Relaxed structures: C3H9ClSi

Shear strain was applied to C3H9ClSi between [001] and [010]. The strain is the decrease of the right angle between them, in hundredths of a radian. Only the atoms relaxed in the strained cells.

C3H9ClSi (P21/m), +1.8% shear strain between [001] and [010], relaxed in HSE06+D3 (VASP):
{"group": "P-1", "cell": {"a": 6.269, "b": 6.561, "c": 7.62, "alpha": 88.97, "beta": 89.98, "gamma": 88.63}, "sites": [["C", "2i", 0.2322, 0.5901, 0.2486], ["C", "2i", 0.2374, 0.1845, 0.051], ["C", "2i", 0.2377, 0.184, 0.4561], ["Cl", "2i", 0.3454, 0.6848, 0.749], ["H", "2i", 0.058, 0.6017, 0.2484], ["H", "2i", 0.0635, 0.1806, 0.045], ["H", "2i", 0.0637, 0.1819, 0.4629], ["H", "2i", 0.2899, 0.6667, 0.3646], ["H", "2i", 0.2903, 0.6687, 0.1313], ["H", "2i", 0.2935, 0.2631, 0.9329], ["H", "2i", 0.2952, 0.2618, 0.5716], ["H", "2i", 0.2977, 0.0266, 0.4613], ["H", "2i", 0.2991, 0.0276, 0.0503], ["Si", "2i", 0.3195, 0.318, 0.2515]]}

C3H9ClSi (P21/m), +1.8% shear strain between [001] and [010], relaxed in rVV10 (our DFT code):
{"group": "P-1", "cell": {"a": 6.12, "b": 6.488, "c": 7.511, "alpha": 88.97, "beta": 89.98, "gamma": 88.8}, "sites": [["C", "2i", 0.2344, 0.5986, 0.2489], ["C", "2i", 0.2397, 0.1844, 0.0461], ["C", "2i", 0.2401, 0.1832, 0.461], ["Cl", "2i", 0.3272, 0.681, 0.749], ["H", "2i", 0.0549, 0.6106, 0.2492], ["H", "2i", 0.0604, 0.1776, 0.0408], ["H", "2i", 0.0608, 0.1793, 0.4679], ["H", "2i", 0.2937, 0.6784, 0.1287], ["H", "2i", 0.2945, 0.6766, 0.3672], ["H", "2i", 0.2954, 0.2661, 0.9257], ["H", "2i", 0.2985, 0.2628, 0.5792], ["H", "2i", 0.303, 0.0236, 0.4661], ["H", "2i", 0.3055, 0.0257, 0.0445], ["Si", "2i", 0.3229, 0.3209, 0.2517]]}

C3H9ClSi (P21/m), +1.8% shear strain between [001] and [010], relaxed in r2SCAN+D3(BJ) (our DFT code):
{"group": "P-1", "cell": {"a": 6.133, "b": 6.536, "c": 7.574, "alpha": 88.97, "beta": 89.98, "gamma": 88.6}, "sites": [["C", "2i", 0.2335, 0.5931, 0.2487], ["C", "2i", 0.2387, 0.1852, 0.0499], ["C", "2i", 0.239, 0.1841, 0.4571], ["Cl", "2i", 0.3339, 0.6834, 0.7489], ["H", "2i", 0.0557, 0.6059, 0.249], ["H", "2i", 0.061, 0.1803, 0.0437], ["H", "2i", 0.0613, 0.1823, 0.4647], ["H", "2i", 0.2924, 0.6716, 0.1304], ["H", "2i", 0.2932, 0.6702, 0.365], ["H", "2i", 0.2954, 0.2638, 0.9308], ["H", "2i", 0.2985, 0.2604, 0.5739], ["H", "2i", 0.2997, 0.0259, 0.4609], ["H", "2i", 0.3025, 0.0281, 0.0494], ["Si", "2i", 0.3219, 0.3197, 0.2516]]}

C3H9ClSi (P21/m), +3.6% shear strain between [001] and [010], relaxed in HSE06+D3 (VASP):
{"group": "P-1", "cell": {"a": 6.269, "b": 6.561, "c": 7.621, "alpha": 87.94, "beta": 89.96, "gamma": 88.63}, "sites": [["C", "2i", 0.2323, 0.5912, 0.247], ["C", "2i", 0.2375, 0.185, 0.055], ["C", "2i", 0.2378, 0.1843, 0.4594], ["Cl", "2i", 0.3452, 0.6837, 0.7477], ["H", "2i", 0.0582, 0.6029, 0.2465], ["H", "2i", 0.0635, 0.1799, 0.05], ["H", "2i", 0.0638, 0.1831, 0.4664], ["H", "2i", 0.29, 0.6672, 0.3622], ["H", "2i", 0.2906, 0.6704, 0.1289], ["H", "2i", 0.2925, 0.2635, 0.9353], ["H", "2i", 0.2959, 0.261, 0.5741], ["H", "2i", 0.2968, 0.0266, 0.4661], ["H", "2i", 0.3001, 0.0284, 0.0573], ["Si", "2i", 0.3197, 0.319, 0.2532]]}

C3H9ClSi (P21/m), +3.6% shear strain between [001] and [010], relaxed in rVV10 (our DFT code):
{"group": "P-1", "cell": {"a": 6.12, "b": 6.488, "c": 7.512, "alpha": 87.94, "beta": 89.96, "gamma": 88.8}, "sites": [["C", "2i", 0.2344, 0.5993, 0.2474], ["C", "2i", 0.2396, 0.1851, 0.0498], ["C", "2i", 0.2401, 0.1833, 0.4646], ["Cl", "2i", 0.3272, 0.6803, 0.7476], ["H", "2i", 0.0549, 0.6114, 0.2479], ["H", "2i", 0.0604, 0.1768, 0.0452], ["H", "2i", 0.0607, 0.1808, 0.4721], ["H", "2i", 0.2934, 0.6797, 0.1262], ["H", "2i", 0.2941, 0.2677, 0.9281], ["H", "2i", 0.2949, 0.6766, 0.3647], ["H", "2i", 0.2997, 0.2619, 0.5817], ["H", "2i", 0.3015, 0.0231, 0.4716], ["H", "2i", 0.3069, 0.0269, 0.0502], ["Si", "2i", 0.3228, 0.3215, 0.2534]]}

C3H9ClSi (P21/m), +3.6% shear strain between [001] and [010], relaxed in r2SCAN+D3(BJ) (our DFT code):
{"group": "P-1", "cell": {"a": 6.133, "b": 6.537, "c": 7.575, "alpha": 87.94, "beta": 89.95, "gamma": 88.6}, "sites": [["C", "2i", 0.2333, 0.5938, 0.247], ["C", "2i", 0.2387, 0.1859, 0.0536], ["C", "2i", 0.2391, 0.1843, 0.4607], ["Cl", "2i", 0.334, 0.6823, 0.7475], ["H", "2i", 0.0554, 0.6066, 0.2476], ["H", "2i", 0.0611, 0.1793, 0.0482], ["H", "2i", 0.0613, 0.1837, 0.469], ["H", "2i", 0.2917, 0.6727, 0.1276], ["H", "2i", 0.2934, 0.6706, 0.3621], ["H", "2i", 0.2941, 0.2654, 0.9333], ["H", "2i", 0.2985, 0.0257, 0.4664], ["H", "2i", 0.2998, 0.2597, 0.5764], ["H", "2i", 0.3042, 0.0292, 0.0551], ["Si", "2i", 0.3218, 0.3203, 0.2534]]}

C3H9ClSi (P21/m), +5.4% shear strain between [001] and [010], relaxed in HSE06+D3 (VASP):
{"group": "P-1", "cell": {"a": 6.269, "b": 6.563, "c": 7.623, "alpha": 86.91, "beta": 89.93, "gamma": 88.63}, "sites": [["C", "2i", 0.2311, 0.5915, 0.2442], ["C", "2i", 0.2376, 0.1837, 0.06], ["C", "2i", 0.2378, 0.1851, 0.4637], ["Cl", "2i", 0.3455, 0.6817, 0.7458], ["H", "2i", 0.0569, 0.6027, 0.2432], ["H", "2i", 0.0637, 0.1767, 0.0563], ["H", "2i", 0.0638, 0.1846, 0.4708], ["H", "2i", 0.2881, 0.6681, 0.3581], ["H", "2i", 0.2895, 0.6705, 0.1248], ["H", "2i", 0.2909, 0.2623, 0.9385], ["H", "2i", 0.2961, 0.027, 0.4726], ["H", "2i", 0.2964, 0.2615, 0.5772], ["H", "2i", 0.3021, 0.0277, 0.065], ["Si", "2i", 0.3194, 0.3195, 0.2553]]}

C3H9ClSi (P21/m), +5.4% shear strain between [001] and [010], relaxed in rVV10 (our DFT code):
{"group": "P-1", "cell": {"a": 6.12, "b": 6.49, "c": 7.513, "alpha": 86.91, "beta": 89.94, "gamma": 88.8}, "sites": [["C", "2i", 0.2324, 0.6001, 0.2452], ["C", "2i", 0.2385, 0.1847, 0.0548], ["C", "2i", 0.2392, 0.1843, 0.4694], ["Cl", "2i", 0.3286, 0.6784, 0.7459], ["H", "2i", 0.0529, 0.612, 0.2461], ["H", "2i", 0.0595, 0.1734, 0.0515], ["H", "2i", 0.0599, 0.1833, 0.4779], ["H", "2i", 0.2906, 0.2684, 0.9316], ["H", "2i", 0.2909, 0.6802, 0.1225], ["H", "2i", 0.2933, 0.6779, 0.3609], ["H", "2i", 0.2992, 0.0236, 0.4785], ["H", "2i", 0.3005, 0.2623, 0.585], ["H", "2i", 0.3088, 0.0275, 0.0573], ["Si", "2i", 0.3213, 0.3223, 0.2558]]}

C3H9ClSi (P21/m), +5.4% shear strain between [001] and [010], relaxed in r2SCAN+D3(BJ) (our DFT code):
{"group": "P-1", "cell": {"a": 6.133, "b": 6.538, "c": 7.576, "alpha": 86.91, "beta": 89.93, "gamma": 88.6}, "sites": [["C", "2i", 0.2311, 0.5943, 0.2448], ["C", "2i", 0.238, 0.1855, 0.0585], ["C", "2i", 0.2389, 0.1852, 0.4655], ["Cl", "2i", 0.3354, 0.6802, 0.7459], ["H", "2i", 0.0532, 0.6066, 0.2458], ["H", "2i", 0.0605, 0.1762, 0.0542], ["H", "2i", 0.0612, 0.1854, 0.4748], ["H", "2i", 0.2888, 0.6729, 0.1238], ["H", "2i", 0.2912, 0.266, 0.9367], ["H", "2i", 0.2915, 0.6717, 0.3583], ["H", "2i", 0.2973, 0.0261, 0.4733], ["H", "2i", 0.301, 0.2602, 0.5797], ["H", "2i", 0.3061, 0.0297, 0.062], ["Si", "2i", 0.3206, 0.321, 0.2557]]}
